Relaxed structures: Sr3Ti2O7

In Sr3Ti2O7, one O atom in 14 (site 2 of 3) was replaced by H, As or Br. All runs used one cell of 24 atoms, in which the atoms and the lattice relaxed.

As substituting for O (site 2 of 3) in Sr3Ti2O7 (I4/mmm), 1 in 14, spin-polarized, relaxed in r2SCAN (VASP):
24
Lattice="3.887 3.887 0 3.9 -3.9 0 -1.9435 -1.9435 -12.3709" pbc="T T T"
Sr 1.95 -1.95 -12.26
O 0 0 -12.328
Sr 1.943 1.943 -12.249
O 1.965 -3.89 -10.35
O 3.89 -1.965 -10.35
O 0.01 -1.935 -10.35
O 1.935 -0.01 -10.35
Ti 3.893 -0.006 -10.274
Ti 0 0 -10.177
Sr 1.95 -1.95 -8.43
O 3.893 -0.006 -8.424
Sr 1.943 1.943 -8.406
O 0 0 -8.344
As 1.943 1.943 -5.295
O 1.95 -1.95 -3.873
Sr 0 0 -3.754
Sr 3.893 -0.006 -3.809
O 3.935 -1.959 -2.007
Ti 1.95 -1.95 -2.017
O 1.941 0.035 -2.007
O 5.846 -0.048 -2.007
O 3.852 1.946 -2.007
Ti 1.943 1.943 -1.752
O 1.95 -1.95 -0.001

As substituting for O (site 2 of 3) in Sr3Ti2O7 (I4/mmm), 1 in 14, spin-polarized, relaxed in PBEsol (VASP):
24
Lattice="3.88 3.88 0 3.8794 -3.8794 0 -1.94 -1.94 -12.0541" pbc="T T T"
Sr 1.94 -1.94 -11.954
O 0 0 -12.016
O 3.88 0 -12.047
Sr 1.94 1.94 -11.954
O 1.951 -3.873 -10.051
O 3.873 -1.951 -10.051
O 0.006 -1.929 -10.051
O 1.929 -0.006 -10.051
Ti 3.88 0 -9.986
Ti 0 0 -9.88
Sr 1.94 -1.94 -8.159
Sr 1.94 1.94 -8.167
O 0 0 -8.056
O 3.88 0 -8.123
As 1.94 1.94 -5.096
O 1.94 -1.94 -3.868
Sr 0 0 -3.76
Sr 3.88 0 -3.759
Ti 1.94 -1.94 -2.017
O 3.913 -1.94 -1.989
O 1.94 0.033 -1.989
O 5.82 -0.033 -1.989
O 3.847 1.94 -1.989
Ti 1.94 1.94 -1.756

Br substituting for O (site 2 of 3) in Sr3Ti2O7 (I4/mmm), 1 in 14, spin-polarized, relaxed in r2SCAN (VASP):
24
Lattice="3.9171 3.9171 0 3.916 -3.916 0 -1.9586 -1.9586 -12.0269" pbc="T T T"
Sr 1.958 -1.958 -11.878
O 0 0 -11.95
Sr 1.959 1.959 -11.894
O 1.965 -3.913 -10.004
O 0.003 -1.951 -10.004
O 3.913 -1.965 -10.004
O 1.951 -0.003 -10.004
Ti 3.917 0.001 -9.927
Ti 0 0 -9.825
Sr 1.958 -1.958 -8.157
Sr 1.959 1.959 -8.23
O 0 0 -7.975
O 3.917 0.001 -8.044
Br 1.959 1.959 -5.164
O 1.958 -1.958 -3.942
Sr 0 0 -3.672
Sr 3.917 0.001 -3.667
O 3.973 -1.958 -2.062
O 5.876 -0.056 -2.062
O 1.958 0.057 -2.062
O 3.86 1.96 -2.062
Ti 1.958 -1.958 -2.025
Ti 1.959 1.959 -1.7
O 1.958 -1.958 -0.036

Br substituting for O (site 2 of 3) in Sr3Ti2O7 (I4/mmm), 1 in 14, spin-polarized, relaxed in PBEsol (VASP):
24
Lattice="3.8981 3.8981 0 3.8969 -3.8969 0 -1.9491 -1.9491 -11.9043" pbc="T T T"
Sr 1.948 -1.948 -11.753
O 0 0 -11.83
Sr 1.949 1.949 -11.768
O 1.956 -3.893 -9.898
O 3.893 -1.956 -9.898
O 0.003 -1.941 -9.898
O 1.941 -0.003 -9.898
Ti 3.897 0.001 -9.815
Ti 0 0 -9.711
Sr 1.948 -1.948 -8.077
Sr 1.949 1.949 -8.143
O 0 0 -7.868
O 3.897 0.001 -7.941
Br 1.949 1.949 -5.096
O 1.948 -1.948 -3.922
Sr 0 0 -3.644
Sr 3.897 0.001 -3.639
O 3.951 -1.949 -2.052
O 5.847 -0.053 -2.052
O 1.948 0.054 -2.052
O 3.844 1.95 -2.052
Ti 1.948 -1.948 -2.017
Ti 1.949 1.949 -1.696
O 1.948 -1.948 -0.039
